Relaxed structures: FeNi14Si

One point defect at a time was put into FeNi14Si: Ni vacancy (site 1 of 5); Si-on-Ni antisite (site 3 of 5). The perfect cell has 32 atoms. Its lattice was held, and the atoms relaxed.

A neutral Ni vacancy (site 1 of 5) in FeNi14Si (P4/mmm), 32-atom cell, spin-polarized, relaxed in r2SCAN:
{"group": "I4/mmm", "cell": {"a": 6.984, "c": 13.874}, "sites": [["Fe", "4e", 0, 0, 0.2496], ["Ni", "2b", 0, 0, 0.5], ["Ni", "4c", 0, 0.5, 0], ["Ni", "8f", 0.25, 0.25, 0.25], ["Ni", "8h", 0.2486, 0.2486, 0], ["Ni", "16n", 0, 0.2494, 0.1238], ["Ni", "16n", 0, 0.2531, 0.3746], ["Si", "4d", 0, 0.5, 0.25]]}

A neutral Ni vacancy (site 1 of 5) in FeNi14Si (P4/mmm), 32-atom cell, spin-polarized, relaxed in PBEsol:
{"group": "I4/mmm", "cell": {"a": 6.948, "c": 13.811}, "sites": [["Fe", "4e", 0, 0, 0.2495], ["Ni", "2b", 0, 0, 0.5], ["Ni", "4c", 0, 0.5, 0], ["Ni", "8f", 0.25, 0.25, 0.25], ["Ni", "8h", 0.2487, 0.2487, 0], ["Ni", "16n", 0, 0.2481, 0.1241], ["Ni", "16n", 0, 0.2524, 0.3743], ["Si", "4d", 0, 0.5, 0.25]]}

A neutral Si-on-Ni antisite (site 3 of 5) in FeNi14Si (P4/mmm), 32-atom cell, spin-polarized, relaxed in r2SCAN:
{"group": "Fmmm", "cell": {"a": 9.877, "b": 9.877, "c": 13.874}, "sites": [["Fe", "8d", 0.25, 0, 0.25], ["Ni", "4b", 0, 0, 0.5], ["Ni", "8e", 0.25, 0.25, 0], ["Ni", "8f", 0.25, 0.25, 0.25], ["Ni", "8g", 0.25, 0, 0.5], ["Ni", "8h", 0, 0.2499, 0], ["Ni", "8i", 0, 0, 0.2501], ["Ni", "32p", 0.1246, 0.1262, 0.1248], ["Ni", "32p", 0.1246, 0.1264, 0.3744], ["Si", "4a", 0, 0, 0], ["Si", "8c", 0, 0.25, 0.25]]}

A neutral Si-on-Ni antisite (site 3 of 5) in FeNi14Si (P4/mmm), 32-atom cell, spin-polarized, relaxed in PBEsol:
{"group": "Fmmm", "cell": {"a": 9.826, "b": 9.826, "c": 13.811}, "sites": [["Fe", "8d", 0.25, 0, 0.25], ["Ni", "4b", 0, 0, 0.5], ["Ni", "8e", 0.25, 0.25, 0], ["Ni", "8f", 0.25, 0.25, 0.25], ["Ni", "8g", 0.2491, 0, 0], ["Ni", "8h", 0, 0.2489, 0], ["Ni", "8i", 0, 0, 0.2503], ["Ni", "32p", 0.1243, 0.1255, 0.3742], ["Ni", "32p", 0.1246, 0.1254, 0.1255], ["Si", "4a", 0, 0, 0], ["Si", "8c", 0, 0.25, 0.25]]}
